Computed properties of Co5Mo3 (R32)

Co5Mo3 was modelled from W5Mo3 (R32; itself made from W by substitution) by replacing W by Co.

The geometry is from PBEsol (Quantum ESPRESSO, 100 Ry cutoff) under symmetry constraints. Values from the machine-learned potential PET-OMat-S and LDA (VASP) follow a separate relaxation.

Computing times, on virtual CPUs of a shared Intel Xeon server
Method | k-points | One run
PBEsol (Quantum ESPRESSO) | 7×7×7 | 2.7 min on 8 CPUs
LDA (VASP) | 7×7×7 | not given
PET-OMat-S | n/a | under 1 s on 1 CPU
One run is the wall time to compute the 8-atom cell from scratch, at fixed geometry with those k-points, plus any analysis of its bands, orbitals and charges, which differs between methods.

In a related crystal, the density of states at E_F still moved on a denser k-mesh. The properties listed below are for a state with no moment on Co. The density of states is a broadened average over interpolated bands, and can be 20% or more from the value at the Fermi level itself.

data_Co5Mo3
_symmetry_space_group_name_H-M 'R32'
_symmetry_Int_Tables_number 155
_cell_length_a 6.364
_cell_length_b 6.364
_cell_length_c 8.242
_cell_angle_alpha 90
_cell_angle_beta 90
_cell_angle_gamma 120
loop_
_atom_site_label
_atom_site_fract_x
_atom_site_fract_y
_atom_site_fract_z
Mo1 0 0.2542 0.5
Co1 0 0.7651 0
Co2 0 0 0.2406

At 0 K, PET-OMat-S finds no imaginary vibration in a supercell of 64 atoms. In PBEsol it is unstable against its elements.

Method | Formation energy (eV/atom) | Volume per atom (Å³) | Bulk modulus (GPa) | Density of states at E_F (states/eV per atom)
PBEsol | 0.102 | 12.05 | n/a | 1.30
PET-OMat-S | 0.128 | 12.48 | 216 | n/a
LDA | 0.037 | 11.77 | n/a | 1.26

It has no band gap in PBEsol, and the states at the Fermi level are mainly Co d and Mo d.